Relaxed structures: FeCoSn2

Biaxial strain was applied to FeCoSn2 in the (0001) plane. Positive strain is tensile. The atoms and the rest of the lattice relaxed, so that the only stress is the imposed one.

FeCoSn2 (P6/mmm), spin-polarized, relaxed in PBE (VASP):
{"group": "P6/mmm", "cell": {"a": 5.286, "c": 8.712}, "sites": [["Co", "3g", 0, 0.5, 0.5], ["Fe", "3f", 0, 0.5, 0], ["Sn", "1a", 0, 0, 0], ["Sn", "1b", 0, 0, 0.5], ["Sn", "4h", "1/3", "2/3", 0.2581]]}

FeCoSn2 (P6/mmm), +1.2% biaxial strain in the (0001) plane, spin-polarized, relaxed in PBE (VASP):
{"group": "P6/mmm", "cell": {"a": 5.349, "c": 8.663}, "sites": [["Co", "3g", 0, 0.5, 0.5], ["Fe", "3f", 0, 0.5, 0], ["Sn", "1a", 0, 0, 0], ["Sn", "1b", 0, 0, 0.5], ["Sn", "4h", "1/3", "2/3", 0.2581]]}

FeCoSn2 (P6/mmm), +2.4% biaxial strain in the (0001) plane, spin-polarized, relaxed in PBE (VASP):
{"group": "P6/mmm", "cell": {"a": 5.413, "c": 8.615}, "sites": [["Co", "3g", 0, 0.5, 0.5], ["Fe", "3f", 0, 0.5, 0], ["Sn", "1a", 0, 0, 0], ["Sn", "1b", 0, 0, 0.5], ["Sn", "4h", "1/3", "2/3", 0.258]]}

FeCoSn2 (P6/mmm), +3.6% biaxial strain in the (0001) plane, spin-polarized, relaxed in PBE (VASP):
{"group": "P6/mmm", "cell": {"a": 5.476, "c": 8.566}, "sites": [["Co", "3g", 0, 0.5, 0.5], ["Fe", "3f", 0, 0.5, 0], ["Sn", "1a", 0, 0, 0], ["Sn", "1b", 0, 0, 0.5], ["Sn", "4h", "1/3", "2/3", 0.258]]}

FeCoSn2 (P6/mmm), +3.6% biaxial strain in the (0001) plane, other dimensions held, spin-polarized, relaxed in PBE (VASP):
{"group": "P6/mmm", "cell": {"a": 5.476, "c": 8.711}, "sites": [["Co", "3g", 0, 0.5, 0.5], ["Fe", "3f", 0, 0.5, 0], ["Sn", "1a", 0, 0, 0], ["Sn", "1b", 0, 0, 0.5], ["Sn", "4h", "1/3", "2/3", 0.2588]]}
